Relaxed structures: Hf2SnGeO8

In Hf2SnGeO8, every Sn atom was replaced by Si, Ti or Zr. Each began in the structure of Hf2SnGeO8, and the atoms and the lattice relaxed within its symmetry.

Hf2SnGeO8 (C222), relaxed in LDA (GPAW):
{"group": "C222", "cell": {"a": 5.443, "b": 10.297, "c": 5.454}, "sites": [["Ge", "2c", 0, 0.5, 0.5], ["Hf", "4k", 0.25, 0.25, 0.7446], ["O", "4g", 0, 0.1972, 0], ["O", "4h", 0, 0.3121, 0.5], ["O", "8l", 0.2421, 0.4574, 0.7396], ["Sn", "2a", 0, 0, 0]]}

Hf2SnGeO8 (C222), relaxed in SCAN+rVV10 (VASP):
{"group": "C222", "cell": {"a": 5.469, "b": 10.286, "c": 5.473}, "sites": [["Ge", "2c", 0, 0.5, 0.5], ["Hf", "4k", 0.25, 0.25, 0.7442], ["O", "4g", 0, 0.199, 0], ["O", "4h", 0, 0.3108, 0.5], ["O", "8l", 0.2413, 0.4581, 0.7387], ["Sn", "2a", 0, 0, 0]]}

Hf2SiGeO8 (C222), relaxed in r2SCAN (our DFT code):
{"group": "C222", "cell": {"a": 5.33, "b": 9.9, "c": 5.333}, "sites": [["Ge", "2c", 0, 0.5, 0.5], ["Hf", "4k", 0.25, 0.25, 0.7541], ["O", "4g", 0, 0.1777, 0], ["O", "4h", 0, 0.3133, 0.5], ["O", "8l", 0.2445, 0.0318, 0.7568], ["Si", "2a", 0, 0, 0]]}

Hf2SiGeO8 (C222), relaxed in PBEsol (our DFT code):
{"group": "C222", "cell": {"a": 5.327, "b": 9.949, "c": 5.331}, "sites": [["Ge", "2c", 0, 0.5, 0.5], ["Hf", "4k", 0.25, 0.25, 0.7541], ["O", "4g", 0, 0.1778, 0], ["O", "4h", 0, 0.3131, 0.5], ["O", "8l", 0.2443, 0.0334, 0.7571], ["Si", "2a", 0, 0, 0]]}

Hf2SiGeO8 (C222), relaxed in LDA (GPAW):
{"group": "C222", "cell": {"a": 5.286, "b": 9.898, "c": 5.289}, "sites": [["Ge", "2c", 0, 0.5, 0.5], ["Hf", "4k", 0.25, 0.25, 0.754], ["O", "4g", 0, 0.178, 0], ["O", "4h", 0, 0.3128, 0.5], ["O", "8l", 0.2447, 0.0335, 0.7567], ["Si", "2a", 0, 0, 0]]}

Hf2SiGeO8 (C222), relaxed in SCAN+rVV10 (VASP):
{"group": "C222", "cell": {"a": 5.298, "b": 9.858, "c": 5.299}, "sites": [["Ge", "2c", 0, 0.5, 0.5], ["Hf", "4k", 0.25, 0.25, 0.7542], ["O", "4g", 0, 0.1784, 0], ["O", "4h", 0, 0.3119, 0.5], ["O", "8l", 0.2445, 0.0323, 0.7569], ["Si", "2a", 0, 0, 0]]}

Hf2TiGeO8 (C222), relaxed in r2SCAN (our DFT code):
{"group": "C222", "cell": {"a": 5.451, "b": 10.059, "c": 5.451}, "sites": [["Ge", "2c", 0, 0.5, 0.5], ["Hf", "4k", 0.25, 0.25, 0.7494], ["O", "4g", 0, 0.194, 0], ["O", "4h", 0, 0.3122, 0.5], ["O", "8l", 0.2475, 0.4646, 0.7462], ["Ti", "2a", 0, 0, 0]]}

Hf2TiGeO8 (C222), relaxed in LDA (GPAW):
{"group": "C222", "cell": {"a": 5.405, "b": 9.996, "c": 5.404}, "sites": [["Ge", "2c", 0, 0.5, 0.5], ["Hf", "4k", 0.25, 0.25, 0.7499], ["O", "4g", 0, 0.1937, 0], ["O", "4h", 0, 0.3113, 0.5], ["O", "8l", 0.2481, 0.4639, 0.7469], ["Ti", "2a", 0, 0, 0]]}

Hf2TiGeO8 (C222), relaxed in SCAN+rVV10 (VASP):
{"group": "C222", "cell": {"a": 5.421, "b": 10.007, "c": 5.426}, "sites": [["Ge", "2c", 0, 0.5, 0.5], ["Hf", "4k", 0.25, 0.25, 0.7494], ["O", "4g", 0, 0.195, 0], ["O", "4h", 0, 0.3106, 0.5], ["O", "8l", 0.2475, 0.464, 0.7461], ["Ti", "2a", 0, 0, 0]]}

Hf2ZrGeO8 (C222), relaxed in LDA (GPAW):
{"group": "C222", "cell": {"a": 5.477, "b": 10.198, "c": 5.49}, "sites": [["Ge", "2c", 0, 0.5, 0.5], ["Hf", "4k", 0.25, 0.25, 0.7449], ["O", "4g", 0, 0.2015, 0], ["O", "4h", 0, 0.3096, 0.5], ["O", "8l", 0.2415, 0.4599, 0.7383], ["Zr", "2a", 0, 0, 0]]}

Hf2ZrGeO8 (C222), relaxed in SCAN+rVV10 (VASP):
{"group": "C222", "cell": {"a": 5.492, "b": 10.259, "c": 5.516}, "sites": [["Ge", "2c", 0, 0.5, 0.5], ["Hf", "4k", 0.25, 0.25, 0.7441], ["O", "4g", 0, 0.2029, 0], ["O", "4h", 0, 0.3086, 0.5], ["O", "8l", 0.2401, 0.4593, 0.7367], ["Zr", "2a", 0, 0, 0]]}

Hf2TiGeO8 (C222), held on the lattice of Hf2SnGeO8, relaxed in r2SCAN (our DFT code):
{"group": "C222", "cell": {"a": 5.495, "b": 10.333, "c": 5.507}, "sites": [["Ge", "2c", 0, 0.5, 0.5], ["Hf", "4k", 0.25, 0.25, 0.7496], ["O", "4g", 0, 0.1918, 0], ["O", "4h", 0, 0.3137, 0.5], ["O", "8l", 0.2477, 0.4611, 0.7465], ["Ti", "2a", 0, 0, 0]]}

Hf2TiGeO8 (C222), held on the lattice of Hf2SnGeO8, relaxed in PBEsol (our DFT code):
{"group": "C222", "cell": {"a": 5.49, "b": 10.394, "c": 5.502}, "sites": [["Ge", "2c", 0, 0.5, 0.5], ["Hf", "4k", 0.25, 0.25, 0.7502], ["O", "4g", 0, 0.191, 0], ["O", "4h", 0, 0.3135, 0.5], ["O", "8l", 0.2487, 0.4595, 0.7476], ["Ti", "2a", 0, 0, 0]]}

Hf2TiGeO8 (C222), held on the lattice of Hf2SnGeO8, relaxed in LDA (GPAW):
{"group": "C222", "cell": {"a": 5.443, "b": 10.297, "c": 5.454}, "sites": [["Ge", "2c", 0, 0.5, 0.5], ["Hf", "4k", 0.25, 0.25, 0.75], ["O", "4g", 0, 0.1912, 0], ["O", "4h", 0, 0.3132, 0.5], ["O", "8l", 0.2483, 0.4599, 0.7472], ["Ti", "2a", 0, 0, 0]]}

Hf2TiGeO8 (C222), held on the lattice of Hf2SnGeO8, relaxed in SCAN+rVV10 (VASP):
{"group": "C222", "cell": {"a": 5.469, "b": 10.285, "c": 5.474}, "sites": [["Ge", "2a", 0, 0, 0], ["Hf", "4k", 0.25, 0.25, 0.7504], ["O", "4g", 0, 0.1877, 0], ["O", "4h", 0, 0.3071, 0.5], ["O", "8l", 0.2477, 0.0395, 0.7534], ["Ti", "2c", 0, 0.5, 0.5]]}
